Relaxed structures: Nb4FeSi

In Nb4FeSi, a fraction x of the Fe atoms was replaced by Co. Every composition used one cell of 12 atoms with 2 of these sites, and the atoms and the lattice relaxed.

Nb4FeSi (P4/mcc), relaxed in PBE (VASP):
{"group": "P4/mcc", "cell": {"a": 6.162, "c": 5.092}, "sites": [["Fe", "2a", 0, 0, 0.25], ["Nb", "8m", 0.1527, 0.3317, 0], ["Si", "2c", 0.5, 0.5, 0.25]]}

Nb4FeSi (P4/mcc), relaxed in r2SCAN (VASP):
{"group": "P4/mcc", "cell": {"a": 6.137, "c": 5.092}, "sites": [["Fe", "2a", 0, 0, 0.25], ["Nb", "8m", 0.1523, 0.3311, 0], ["Si", "2c", 0.5, 0.5, 0.25]]}

Nb8FeCoSi2 (P422), relaxed in r2SCAN (VASP):
{"group": "P422", "cell": {"a": 6.155, "c": 5.047}, "sites": [["Co", "1b", 0, 0, 0.5], ["Fe", "1a", 0, 0, 0], ["Nb", "8p", 0.1524, 0.3319, 0.7503], ["Si", "1c", 0.5, 0.5, 0], ["Si", "1d", 0.5, 0.5, 0.5]]}

Nb4CoSi (P4/mcc), relaxed in PBE (VASP):
{"group": "P4/mcc", "cell": {"a": 6.193, "c": 5.015}, "sites": [["Co", "2a", 0, 0, 0.25], ["Nb", "8m", 0.1526, 0.3335, 0], ["Si", "2c", 0.5, 0.5, 0.25]]}

Nb4CoSi (P4/mcc), relaxed in r2SCAN (VASP):
{"group": "P4/mcc", "cell": {"a": 6.174, "c": 5.002}, "sites": [["Co", "2a", 0, 0, 0.25], ["Nb", "8m", 0.1522, 0.3328, 0], ["Si", "2c", 0.5, 0.5, 0.25]]}
